RbC8 (P6/mmm)

The starting structure is that of CsC8 (P6/mmm), with Cs replaced by Rb.

How was it computed?
We optimised the atoms and lattice with plane-wave PBEsol in Quantum ESPRESSO, keeping the symmetry. For comparison we relaxed it with the machine-learned potential PET-MAD-S 1.6 and PBE (VASP).

Computing times, on virtual CPUs of a shared server
Method | k-points | One run
PBEsol (Quantum ESPRESSO) | 7×7×6 | 1.8 min on 1 CPU
r2SCAN+D4 (VASP) | 7×7×6 | not given
PET-MAD-S 1.6 | n/a | under 1 s on 1 CPU
One run is the wall time to compute the 9-atom cell from scratch, at fixed geometry with those k-points, plus any analysis of its bands, orbitals and charges, which differs between methods.

The density of states is a broadened average over interpolated bands, and can be 20% or more from the value at the Fermi level itself. The formation energy's elemental references include diamond-cubic C. The k-mesh alone can make changes of about 3% in the density of states, so its trend here is hardly resolved.

What does the calculation predict?
Formation energy (eV/atom): PBEsol gives −0.072, PET-MAD-S 1.6 gives −0.141, PBE gives −0.149
Volume per atom (Å³): PBEsol gives 13.17, PET-MAD-S 1.6 gives 13.36, PBE gives 13.89
Bulk modulus (GPa): PBEsol gives 103, PET-MAD-S 1.6 gives 85
Density of states at E_F (states/eV per atom): PBEsol gives 0.24, PBE gives 0.24

It has no band gap in PBEsol, and the states at the Fermi level are mainly C p.

What is known of its stability?
At 0 K, PBEsol finds no imaginary vibration at the zone centre.

Where are the atoms?
The crystal is hexagonal (P6/mmm). Its primitive cell in JSON:
{"lattice_angstrom": [[-2.4793, 4.2942, 0.0], [-2.4793, -4.2942, 0.0], [0.0, 0.0, 5.566]], "species": ["C", "C", "C", "C", "C", "C", "C", "C", "Rb"], "fractional": [[0.1667, 0.3334, 0.0], [0.8333, 0.1667, 0.0], [0.3334, 0.1667, 0.0], [0.6666, 0.8333, 0.0], [0.1667, 0.8333, 0.0], [0.8333, 0.6666, 0.0], [0.3333, 0.6667, 0.0], [0.6667, 0.3333, 0.0], [0.0, 0.0, 0.5]]}